Crystal record: W2PtGa5 (P4/mmm)

This crystal was modelled from W2PtAl5 (P4/mmm; itself made from W2CuAl5 by substitution) by replacing Al by Ga.

Quantum ESPRESSO relaxed the cell in PBEsol, with GBRV 1.5 ultrasoft PBEsol pseudopotentials, cutoffs of 50 Ry for the orbitals and 400 Ry for the density, and Gaussian smearing of 0.1 eV. A copy was also relaxed with the machine-learned potential PET-OMat-S.

Computing times, on virtual CPUs of a shared server
Method | k-points | One run
PBEsol (Quantum ESPRESSO) | 9×9×4 | 1.9 min on 8 CPUs
PET-OMat-S | n/a | under 1 s on 1 CPU
One run is the wall time to compute the 8-atom cell from scratch, at fixed geometry with those k-points, plus any analysis of its bands, orbitals and charges, which differs between methods.

A machine-learned potential finds that this structure, once disturbed, distorts and gains at least 22 meV per atom. The density of states is a broadened average over interpolated bands, and can be 20% or more from the value at the Fermi level itself.

data_W2PtGa5
_symmetry_space_group_name_H-M 'P4/mmm'
_symmetry_Int_Tables_number 123
_cell_length_a 3.791
_cell_length_b 3.791
_cell_length_c 8.423
_cell_angle_alpha 90
_cell_angle_beta 90
_cell_angle_gamma 90
loop_
_atom_site_label
_atom_site_fract_x
_atom_site_fract_y
_atom_site_fract_z
Ga1 0 0.5 0.2583
Ga2 0.5 0.5 0
W1 0 0 0
W2 0.5 0.5 0.5
Pt1 0 0 0.5

At 0 K, PET-OMat-S finds it unstable, with imaginary vibration at the zone centre (down to 69i cm⁻¹). In PBEsol it is unstable against its elements.

Property | PBEsol | PET-OMat-S
Formation energy (eV/atom) | 0.108 | 0.132
Volume per atom (Å³) | 15.13 | 15.76
Bulk modulus (GPa) | n/a | 149
Density of states at E_F (states/eV per atom) | 0.54 | n/a

It has no band gap in PBEsol, and the states at the Fermi level are mainly W d and Pt d.